Relaxed structures: MgAl2O4

A uniaxial stress strained MgAl2O4 along [11-20]. Positive strain is tensile. Indices refer to the conventional cell of the ordered crystal (R3m). On the cubic axes of the simpler crystal in which Mg and Al aren't told apart, [11-20] is of the type <110>. The atoms and the rest of the lattice relaxed, so that the only stress is the imposed one.

MgAl2O4 (R3m), -3.6% uniaxial strain along [11-20], relaxed in PBEsol:
{"group": "Cm", "cell": {"a": 10.055, "b": 5.523, "c": 19.052, "beta": 98.89}, "sites": [["Al", "2a", 0.1246, 0, 0.8745], ["Al", "2a", 0.1276, 0.5, 0.3747], ["Al", "2a", 0.1569, 0, 0.4678], ["Al", "2a", 0.2494, 0, 0.7498], ["Al", "2a", 0.25, 0.5, 0.2487], ["Al", "2a", 0.3753, 0.5, 0.1245], ["Al", "2a", 0.3783, 0, 0.6263], ["Al", "2a", 0.4998, 0.5, 0.9993], ["Al", "4b", 0.1234, 0.253, 0.6257], ["Al", "4b", 0.1248, 0.2497, 0.1245], ["Al", "4b", 0.3737, 0.2525, 0.3744], ["Al", "4b", 0.3746, 0.25, 0.8744], ["Mg", "2a", 0.0007, 0.5, 0.5028], ["Mg", "2a", 0.091, 0.5, 0.7816], ["Mg", "2a", 0.0915, 0, 0.2801], ["Mg", "2a", 0.1589, 0.5, 0.9691], ["Mg", "2a", 0.3411, 0, 0.0298], ["Mg", "2a", 0.3417, 0.5, 0.5337], ["Mg", "2a", 0.4078, 0.5, 0.7169], ["Mg", "2a", 0.4095, 0, 0.2203], ["O", "2a", 0.056, 0, 0.1771], ["O", "2a", 0.0565, 0.5, 0.6799], ["O", "2a", 0.0813, 0.5, 0.1856], ["O", "2a", 0.0833, 0, 0.6856], ["O", "2a", 0.1689, 0, 0.0642], ["O", "2a", 0.1751, 0.5, 0.5698], ["O", "2a", 0.1898, 0, 0.5641], ["O", "2a", 0.1944, 0.5, 0.0727], ["O", "2a", 0.3056, 0, 0.9272], ["O", "2a", 0.3076, 0.5, 0.4279], ["O", "2a", 0.3159, 0, 0.4329], ["O", "2a", 0.3315, 0.5, 0.9357], ["O", "2a", 0.4182, 0.5, 0.3134], ["O", "2a", 0.4183, 0, 0.8145], ["O", "2a", 0.4437, 0.5, 0.8218], ["O", "2a", 0.4453, 0, 0.3254], ["O", "4b", 0.0502, 0.2277, 0.9333], ["O", "4b", 0.0578, 0.2541, 0.4309], ["O", "4b", 0.1997, 0.2277, 0.8169], ["O", "4b", 0.2002, 0.2737, 0.3155], ["O", "4b", 0.2985, 0.2241, 0.683], ["O", "4b", 0.3009, 0.2716, 0.1833], ["O", "4b", 0.4486, 0.2358, 0.5726], ["O", "4b", 0.4498, 0.2721, 0.0665]]}

MgAl2O4 (R3m), -3.6% uniaxial strain along [11-20], relaxed in r2SCAN:
{"group": "Cm", "cell": {"a": 10.025, "b": 5.509, "c": 19.001, "beta": 98.92}, "sites": [["Al", "2a", 0.1247, 0, 0.8745], ["Al", "2a", 0.1275, 0.5, 0.3747], ["Al", "2a", 0.1569, 0, 0.4679], ["Al", "2a", 0.2494, 0, 0.7497], ["Al", "2a", 0.25, 0.5, 0.2487], ["Al", "2a", 0.3753, 0.5, 0.1245], ["Al", "2a", 0.3784, 0, 0.6264], ["Al", "2a", 0.4998, 0.5, 0.9993], ["Al", "4b", 0.1234, 0.253, 0.6257], ["Al", "4b", 0.1248, 0.2497, 0.1244], ["Al", "4b", 0.3737, 0.2524, 0.3744], ["Al", "4b", 0.3745, 0.25, 0.8744], ["Mg", "2a", 0.0007, 0.5, 0.5029], ["Mg", "2a", 0.091, 0.5, 0.7816], ["Mg", "2a", 0.0914, 0, 0.28], ["Mg", "2a", 0.1589, 0.5, 0.9691], ["Mg", "2a", 0.341, 0, 0.0298], ["Mg", "2a", 0.3417, 0.5, 0.5337], ["Mg", "2a", 0.4079, 0.5, 0.717], ["Mg", "2a", 0.4095, 0, 0.2203], ["O", "2a", 0.0562, 0, 0.1771], ["O", "2a", 0.0567, 0.5, 0.6799], ["O", "2a", 0.0813, 0.5, 0.1855], ["O", "2a", 0.0833, 0, 0.6855], ["O", "2a", 0.1688, 0, 0.0643], ["O", "2a", 0.1752, 0.5, 0.5699], ["O", "2a", 0.1895, 0, 0.5641], ["O", "2a", 0.1943, 0.5, 0.0728], ["O", "2a", 0.3058, 0, 0.9272], ["O", "2a", 0.3078, 0.5, 0.4277], ["O", "2a", 0.3158, 0, 0.4329], ["O", "2a", 0.3315, 0.5, 0.9356], ["O", "2a", 0.4182, 0.5, 0.3135], ["O", "2a", 0.4183, 0, 0.8146], ["O", "2a", 0.4436, 0.5, 0.8219], ["O", "2a", 0.4451, 0, 0.3255], ["O", "4b", 0.0503, 0.2275, 0.9333], ["O", "4b", 0.0581, 0.2541, 0.4311], ["O", "4b", 0.1995, 0.2275, 0.8169], ["O", "4b", 0.2001, 0.2738, 0.3154], ["O", "4b", 0.2987, 0.2239, 0.683], ["O", "4b", 0.301, 0.2719, 0.1834], ["O", "4b", 0.4485, 0.2356, 0.5725], ["O", "4b", 0.4497, 0.2723, 0.0664]]}

MgAl2O4 (R3m), -3.6% uniaxial strain along [11-20], relaxed in HSEsol:
{"group": "Cm", "cell": {"a": 9.965, "b": 5.474, "c": 18.887, "beta": 98.91}, "sites": [["Al", "2a", 0.1247, 0, 0.8745], ["Al", "2a", 0.1275, 0.5, 0.3747], ["Al", "2a", 0.1569, 0, 0.4679], ["Al", "2a", 0.2494, 0, 0.7498], ["Al", "2a", 0.25, 0.5, 0.2487], ["Al", "2a", 0.3753, 0.5, 0.1245], ["Al", "2a", 0.3782, 0, 0.6263], ["Al", "2a", 0.4998, 0.5, 0.9993], ["Al", "4b", 0.1235, 0.2529, 0.6257], ["Al", "4b", 0.1249, 0.2497, 0.1245], ["Al", "4b", 0.3737, 0.2524, 0.3744], ["Al", "4b", 0.3746, 0.25, 0.8745], ["Mg", "2a", 0.0006, 0.5, 0.5028], ["Mg", "2a", 0.091, 0.5, 0.7816], ["Mg", "2a", 0.0914, 0, 0.2801], ["Mg", "2a", 0.1589, 0.5, 0.9692], ["Mg", "2a", 0.3411, 0, 0.0298], ["Mg", "2a", 0.3416, 0.5, 0.5336], ["Mg", "2a", 0.4079, 0.5, 0.717], ["Mg", "2a", 0.4095, 0, 0.2203], ["O", "2a", 0.056, 0, 0.1771], ["O", "2a", 0.0565, 0.5, 0.6798], ["O", "2a", 0.0814, 0.5, 0.1856], ["O", "2a", 0.0834, 0, 0.6856], ["O", "2a", 0.1688, 0, 0.0642], ["O", "2a", 0.1751, 0.5, 0.5698], ["O", "2a", 0.1898, 0, 0.5642], ["O", "2a", 0.1944, 0.5, 0.0728], ["O", "2a", 0.3057, 0, 0.9272], ["O", "2a", 0.3076, 0.5, 0.4278], ["O", "2a", 0.3159, 0, 0.4328], ["O", "2a", 0.3316, 0.5, 0.9356], ["O", "2a", 0.4182, 0, 0.8146], ["O", "2a", 0.4182, 0.5, 0.3135], ["O", "2a", 0.4437, 0.5, 0.8219], ["O", "2a", 0.4452, 0, 0.3254], ["O", "4b", 0.0501, 0.2275, 0.9333], ["O", "4b", 0.0578, 0.2541, 0.431], ["O", "4b", 0.1997, 0.2276, 0.8169], ["O", "4b", 0.2002, 0.2738, 0.3155], ["O", "4b", 0.2985, 0.224, 0.683], ["O", "4b", 0.3008, 0.2718, 0.1833], ["O", "4b", 0.4486, 0.2357, 0.5725], ["O", "4b", 0.4499, 0.2723, 0.0665]]}

MgAl2O4 (R3m), -3.6% uniaxial strain along [11-20], other dimensions held, relaxed in HSE06:
{"group": "Cm", "cell": {"a": 9.888, "b": 5.503, "c": 18.946, "beta": 100.02}, "sites": [["Al", "2a", 0.1248, 0, 0.8745], ["Al", "2a", 0.1274, 0.5, 0.3746], ["Al", "2a", 0.1575, 0, 0.468], ["Al", "2a", 0.2497, 0, 0.7498], ["Al", "2a", 0.25, 0.5, 0.2487], ["Al", "2a", 0.3753, 0.5, 0.1245], ["Al", "2a", 0.3776, 0, 0.626], ["Al", "2a", 0.4999, 0.5, 0.9993], ["Al", "4b", 0.1235, 0.2533, 0.6258], ["Al", "4b", 0.1249, 0.2497, 0.1245], ["Al", "4b", 0.3739, 0.2525, 0.3745], ["Al", "4b", 0.3747, 0.25, 0.8745], ["Mg", "2a", 0.0003, 0.5, 0.5028], ["Mg", "2a", 0.0907, 0.5, 0.7814], ["Mg", "2a", 0.0908, 0, 0.2799], ["Mg", "2a", 0.1594, 0.5, 0.9693], ["Mg", "2a", 0.3406, 0, 0.0297], ["Mg", "2a", 0.3409, 0.5, 0.5334], ["Mg", "2a", 0.4082, 0.5, 0.7172], ["Mg", "2a", 0.4099, 0, 0.2205], ["O", "2a", 0.0577, 0, 0.1771], ["O", "2a", 0.0582, 0.5, 0.6798], ["O", "2a", 0.0804, 0.5, 0.1848], ["O", "2a", 0.0825, 0, 0.6848], ["O", "2a", 0.1697, 0, 0.0651], ["O", "2a", 0.1759, 0.5, 0.5706], ["O", "2a", 0.1891, 0, 0.5642], ["O", "2a", 0.1927, 0.5, 0.0727], ["O", "2a", 0.3075, 0, 0.9272], ["O", "2a", 0.3091, 0.5, 0.4279], ["O", "2a", 0.3154, 0, 0.4324], ["O", "2a", 0.3307, 0.5, 0.9348], ["O", "2a", 0.4189, 0.5, 0.3143], ["O", "2a", 0.4193, 0, 0.8154], ["O", "2a", 0.4422, 0.5, 0.8218], ["O", "2a", 0.4434, 0, 0.3253], ["O", "4b", 0.0517, 0.2261, 0.9338], ["O", "4b", 0.0588, 0.2554, 0.4313], ["O", "4b", 0.1984, 0.2262, 0.8165], ["O", "4b", 0.1986, 0.275, 0.3151], ["O", "4b", 0.3, 0.2227, 0.6835], ["O", "4b", 0.3022, 0.2731, 0.1838], ["O", "4b", 0.4471, 0.2342, 0.5719], ["O", "4b", 0.4484, 0.2736, 0.066]]}

MgAl2O4 (R3m), -3.6% uniaxial strain along [11-20], other dimensions held, relaxed in PBEsol:
{"group": "Cm", "cell": {"a": 9.924, "b": 5.523, "c": 19.012, "beta": 100.02}, "sites": [["Al", "2a", 0.1248, 0, 0.8745], ["Al", "2a", 0.1274, 0.5, 0.3746], ["Al", "2a", 0.1575, 0, 0.4681], ["Al", "2a", 0.2497, 0, 0.7498], ["Al", "2a", 0.25, 0.5, 0.2488], ["Al", "2a", 0.3753, 0.5, 0.1245], ["Al", "2a", 0.3775, 0, 0.6259], ["Al", "2a", 0.4999, 0.5, 0.9994], ["Al", "4b", 0.1235, 0.2533, 0.6257], ["Al", "4b", 0.1249, 0.2497, 0.1245], ["Al", "4b", 0.3739, 0.2525, 0.3746], ["Al", "4b", 0.3747, 0.2501, 0.8745], ["Mg", "2a", 0.0002, 0.5, 0.5027], ["Mg", "2a", 0.0906, 0.5, 0.7814], ["Mg", "2a", 0.0908, 0, 0.28], ["Mg", "2a", 0.1594, 0.5, 0.9693], ["Mg", "2a", 0.3406, 0, 0.0297], ["Mg", "2a", 0.3409, 0.5, 0.5332], ["Mg", "2a", 0.4082, 0.5, 0.7171], ["Mg", "2a", 0.41, 0, 0.2206], ["O", "2a", 0.0577, 0, 0.1773], ["O", "2a", 0.0581, 0.5, 0.6799], ["O", "2a", 0.0803, 0.5, 0.1848], ["O", "2a", 0.0824, 0, 0.6848], ["O", "2a", 0.1698, 0, 0.065], ["O", "2a", 0.176, 0.5, 0.5705], ["O", "2a", 0.1892, 0, 0.5644], ["O", "2a", 0.1928, 0.5, 0.0727], ["O", "2a", 0.3075, 0, 0.9273], ["O", "2a", 0.309, 0.5, 0.428], ["O", "2a", 0.3155, 0, 0.4324], ["O", "2a", 0.3306, 0.5, 0.9349], ["O", "2a", 0.419, 0.5, 0.3142], ["O", "2a", 0.4194, 0, 0.8153], ["O", "2a", 0.4422, 0.5, 0.8217], ["O", "2a", 0.4434, 0, 0.3253], ["O", "4b", 0.0516, 0.2264, 0.9338], ["O", "4b", 0.0587, 0.2555, 0.4313], ["O", "4b", 0.1984, 0.2264, 0.8165], ["O", "4b", 0.1987, 0.2748, 0.3151], ["O", "4b", 0.3, 0.2229, 0.6835], ["O", "4b", 0.3022, 0.2729, 0.1838], ["O", "4b", 0.4471, 0.2344, 0.5718], ["O", "4b", 0.4484, 0.2734, 0.066]]}

MgAl2O4 (R3m), -3.6% uniaxial strain along [11-20], other dimensions held, relaxed in r2SCAN:
{"group": "Cm", "cell": {"a": 9.898, "b": 5.509, "c": 18.962, "beta": 100.02}, "sites": [["Al", "2a", 0.1248, 0, 0.8745], ["Al", "2a", 0.1273, 0.5, 0.3746], ["Al", "2a", 0.1575, 0, 0.4681], ["Al", "2a", 0.2497, 0, 0.7498], ["Al", "2a", 0.25, 0.5, 0.2488], ["Al", "2a", 0.3753, 0.5, 0.1245], ["Al", "2a", 0.3776, 0, 0.6259], ["Al", "2a", 0.4999, 0.5, 0.9993], ["Al", "4b", 0.1235, 0.2533, 0.6257], ["Al", "4b", 0.1249, 0.2497, 0.1245], ["Al", "4b", 0.3739, 0.2524, 0.3746], ["Al", "4b", 0.3747, 0.25, 0.8745], ["Mg", "2a", 0.0003, 0.5, 0.5027], ["Mg", "2a", 0.0906, 0.5, 0.7814], ["Mg", "2a", 0.0908, 0, 0.2799], ["Mg", "2a", 0.1594, 0.5, 0.9693], ["Mg", "2a", 0.3405, 0, 0.0297], ["Mg", "2a", 0.3409, 0.5, 0.5333], ["Mg", "2a", 0.4083, 0.5, 0.7172], ["Mg", "2a", 0.41, 0, 0.2205], ["O", "2a", 0.0577, 0, 0.1772], ["O", "2a", 0.0582, 0.5, 0.6798], ["O", "2a", 0.0803, 0.5, 0.1848], ["O", "2a", 0.0824, 0, 0.6847], ["O", "2a", 0.1698, 0, 0.065], ["O", "2a", 0.176, 0.5, 0.5705], ["O", "2a", 0.1891, 0, 0.5643], ["O", "2a", 0.1927, 0.5, 0.0727], ["O", "2a", 0.3075, 0, 0.9272], ["O", "2a", 0.309, 0.5, 0.4279], ["O", "2a", 0.3154, 0, 0.4324], ["O", "2a", 0.3306, 0.5, 0.9348], ["O", "2a", 0.419, 0.5, 0.3143], ["O", "2a", 0.4193, 0, 0.8154], ["O", "2a", 0.4421, 0.5, 0.8218], ["O", "2a", 0.4433, 0, 0.3253], ["O", "4b", 0.0517, 0.2263, 0.9338], ["O", "4b", 0.0588, 0.2554, 0.4314], ["O", "4b", 0.1983, 0.2263, 0.8164], ["O", "4b", 0.1986, 0.2749, 0.3151], ["O", "4b", 0.3001, 0.2229, 0.6835], ["O", "4b", 0.3023, 0.273, 0.1839], ["O", "4b", 0.447, 0.2343, 0.5718], ["O", "4b", 0.4484, 0.2735, 0.066]]}

MgAl2O4 (R3m), -3.6% uniaxial strain along [11-20], other dimensions held, relaxed in HSEsol:
{"group": "Cm", "cell": {"a": 9.836, "b": 5.474, "c": 18.845, "beta": 100.02}, "sites": [["Al", "2a", 0.1248, 0, 0.8745], ["Al", "2a", 0.1274, 0.5, 0.3746], ["Al", "2a", 0.1576, 0, 0.4681], ["Al", "2a", 0.2497, 0, 0.7498], ["Al", "2a", 0.25, 0.5, 0.2488], ["Al", "2a", 0.3753, 0.5, 0.1245], ["Al", "2a", 0.3774, 0, 0.6259], ["Al", "2a", 0.4999, 0.5, 0.9994], ["Al", "4b", 0.1235, 0.2532, 0.6257], ["Al", "4b", 0.1249, 0.2497, 0.1245], ["Al", "4b", 0.374, 0.2524, 0.3746], ["Al", "4b", 0.3747, 0.2501, 0.8745], ["Mg", "2a", 0.0002, 0.5, 0.5027], ["Mg", "2a", 0.0906, 0.5, 0.7814], ["Mg", "2a", 0.0908, 0, 0.2799], ["Mg", "2a", 0.1595, 0.5, 0.9693], ["Mg", "2a", 0.3405, 0, 0.0297], ["Mg", "2a", 0.3408, 0.5, 0.5332], ["Mg", "2a", 0.4083, 0.5, 0.7172], ["Mg", "2a", 0.41, 0, 0.2206], ["O", "2a", 0.0577, 0, 0.1772], ["O", "2a", 0.0581, 0.5, 0.6798], ["O", "2a", 0.0804, 0.5, 0.1848], ["O", "2a", 0.0824, 0, 0.6848], ["O", "2a", 0.1698, 0, 0.065], ["O", "2a", 0.1759, 0.5, 0.5704], ["O", "2a", 0.1892, 0, 0.5644], ["O", "2a", 0.1928, 0.5, 0.0727], ["O", "2a", 0.3074, 0, 0.9272], ["O", "2a", 0.309, 0.5, 0.4279], ["O", "2a", 0.3155, 0, 0.4324], ["O", "2a", 0.3307, 0.5, 0.9348], ["O", "2a", 0.419, 0.5, 0.3143], ["O", "2a", 0.4193, 0, 0.8154], ["O", "2a", 0.4422, 0.5, 0.8218], ["O", "2a", 0.4434, 0, 0.3253], ["O", "4b", 0.0516, 0.2263, 0.9338], ["O", "4b", 0.0587, 0.2554, 0.4313], ["O", "4b", 0.1984, 0.2263, 0.8165], ["O", "4b", 0.1987, 0.2749, 0.3151], ["O", "4b", 0.3, 0.2228, 0.6835], ["O", "4b", 0.3022, 0.273, 0.1838], ["O", "4b", 0.4471, 0.2343, 0.5718], ["O", "4b", 0.4485, 0.2735, 0.0661]]}
